Computed properties of Mo4TeSSe6 (Cm)

Mo4TeSSe6 was built from Mo2SSe3 (C2/m; itself made from MoSe2 by substitution) by replacing 50% of the S by Te in an ordered pattern.

The DFT code relaxed the cell in r2SCAN+D3(BJ), with the DFT code's soft PAW datasets, plane waves to 500 eV, Gaussian smearing of 0.02 eV. A copy was also relaxed with the hybrid HSE06+D3(BJ) and rVV10.

Computing times, on virtual CPUs of a shared Intel Xeon server
Method | k-points | One run
r2SCAN+D3(BJ) | 8×5×8 | 5 min on 8 CPUs
rVV10 | 8×5×8 | 5.6 min on 6 CPUs
r2SCAN+rVV10 | 8×5×8 | 4.9 min on 4 CPUs
DD-r2SCANH | 5×3×5 | 2.6 min on 6 CPUs
HSE06+D3(BJ) | 5×3×5 | 2.5 min on 6 CPUs
One run is the wall time to compute the 12-atom cell from scratch, at fixed geometry with those k-points, plus any analysis of its bands, orbitals and charges, which differs between methods. One run of DD-r2SCANH leaves out the run for its permittivity. Semilocal runs correct the energies, forces and stresses of HSE06+D3(BJ) for a coarse k-mesh, and a single run's time leaves them out.

Spin-orbit coupling is left out of the properties listed below, though the crystal holds Te. The formation energy's elemental references include the S8 molecule. HSE06+D3(BJ): In tests on layered crystals, this functional made a layer's own lattice about 1% too small, and put the layers about 3% too close. The HSE06+D3(BJ) k-mesh is coarse, which can put its gap about 0.05 eV off. A review of the runs doubts the band gap from HSE06+D3(BJ), as the k-points may have missed a band edge, or a crossing of bands.

Band gap (eV): r2SCAN+D3(BJ) gives 0.84, HSE06+D3(BJ) gives 1.08, rVV10 gives 0.71
Formation energy (eV/atom): r2SCAN+D3(BJ) gives −0.723, HSE06+D3(BJ) gives −0.736, rVV10 gives −0.579
Volume per atom (Å³): r2SCAN+D3(BJ) gives 20.74, HSE06+D3(BJ) gives 19.05, rVV10 gives 21.61
Bulk modulus (GPa): rVV10 gives 49

In r2SCAN+D3(BJ) the gap is indirect; the valence edge is mainly Mo d and Se p; the conduction edge is mainly Mo d.

At 0 K, r2SCAN+D3(BJ) finds no imaginary vibration at the zone centre.

data_Mo4TeSSe6
_symmetry_space_group_name_H-M 'Cm'
_symmetry_Int_Tables_number 8
_cell_length_a 26.782
_cell_length_b 3.312
_cell_length_c 5.728
_cell_angle_alpha 90
_cell_angle_beta 101.66
_cell_angle_gamma 90
loop_
_atom_site_label
_atom_site_fract_x
_atom_site_fract_y
_atom_site_fract_z
Te1 0.1944 0 0.5169
S1 0.818 0 0.4941
Se1 0.9388 0 0.6094
Se2 0.0603 0 0.3913
Se3 0.6856 0 0.009
Se4 0.4376 0 0.1071
Se5 0.559 0 0.888
Se6 0.3118 0 0.9895
Mo1 0.1225 0 0.786
Mo2 0.8749 0 0.2184
Mo3 0.6222 0 0.2786
Mo4 0.3749 0 0.7117